Computed properties of GaFe3N4 (P-43m)

GaFe3N4 was built from CoN (F-43m) by replacing Co by Zn, then replacing Zn by Ga, then replacing 75% of the Ga by Fe in an ordered pattern.

VASP relaxed the cell in r2SCAN, with PBE PAW potentials (N, Fe, Ga_d), a 520 eV cutoff, Gaussian smearing of 0.1 eV. That geometry also served for the hybrid HSE06 (VASP). A copy was also relaxed with PBEsol (VASP).

Computing times, on virtual CPUs of a shared Intel Xeon server
Method | k-points | One run
r2SCAN (VASP) | 9×9×9 | not given
PBEsol (VASP) | 9×9×9 | not given
rSCAN (GPAW) | 9×9×9 | 3.9 min on 2 CPUs
HSE06 (VASP) | 8×8×8 | not given
RPA@r2SCAN (VASP) | n/a | not given
PBEsol+DMFT (w2dynamics) | 16×16×16 | not given
One run is the wall time to compute the 8-atom cell from scratch, at fixed geometry with those k-points, plus any analysis of its bands, orbitals and charges, which differs between methods. HSE06 (VASP) takes its exact exchange from every second k-point along each axis. The RPA's time for a cell covers about twenty starts of its program, on the primitive cell and several k-meshes, which count as one run. DMFT's k-points and times are for primitive cells, which can have fewer atoms, and one run covers its bands and all the iterations of its loop.

The properties listed below are for a state with no moment on Fe. HSE06 tends to make a metal's bands too wide and its moments too large, so a GGA is often nearer to measurement. The density of states is a broadened average over interpolated bands, and can be 20% or more from the value at the Fermi level itself. A review of the runs doubts the formation energy, band gap and density of states from r2SCAN (VASP), rSCAN (GPAW), HSE06 (VASP) and RPA@r2SCAN (VASP), as a missing or small moment may come from starting with too little spin, or none.

The crystal is cubic (P-43m). Its primitive cell in POSCAR format:
GaFe3N4
1.0
0 -4.3029 0
-4.3029 0 0
0 0 -4.3029
N Fe Ga
4 3 1
Direct
0.2588 0.2412 0.2412
0.2588 0.7588 0.7588
0.7412 0.2412 0.7588
0.7412 0.7588 0.2412
0 0 0
0.5 0 0.5
0.5 0.5 0
0 0.5 0.5

Property | r2SCAN | HSE06 | PBEsol
Formation energy (eV/atom) | 0.009 | n/a | −0.172
Volume per atom (Å³) | 9.96 | n/a | 9.81
Bulk modulus (GPa) | n/a | n/a | 256
Density of states within 0.4 eV of E_F (states/eV per atom) | 0.48 | 0.16 | 0.66
Shear modulus (GPa) | n/a | n/a | 71

It has no band gap in r2SCAN, and the states at the Fermi level are mainly Fe d. It has none in HSE06 either. The machine-learned potential MACE-MPA-0 disagrees on the bulk modulus, giving 62 GPa. Dynamical mean-field theory (PBEsol+DMFT in w2dynamics; U = 7.2 eV and J = 0.82 eV on Fe d; a static U of 6 eV on N p) describes the paramagnet at 600 K. Such results depend on U and J, and some true Mott insulators stay metals. The paramagnet is a Fermi liquid. It has a mass enhancement of 1.6 and no large unscreened d moment.

At 0 K, PBEsol finds no imaginary vibration at the zone centre. Its r2SCAN energy of mixing from GaN and FeN in the F-43m structure is +208 meV/atom. The RPA's numerical error is about 5 meV per atom in a crystal with a clear gap and 15 in one without (40 in a magnetic metal), or at times three times that, so it doesn't resolve smaller differences. Its formation energies count from magnetic elements whose own energies can be 0.1 to 0.2 eV per atom off. In RPA@r2SCAN (VASP), at the r2SCAN geometry, this crystal's formation energy from the elements is 0.107 eV/atom, and its energy of mixing from GaN and FeN in the F-43m structure is 209.2 meV/atom.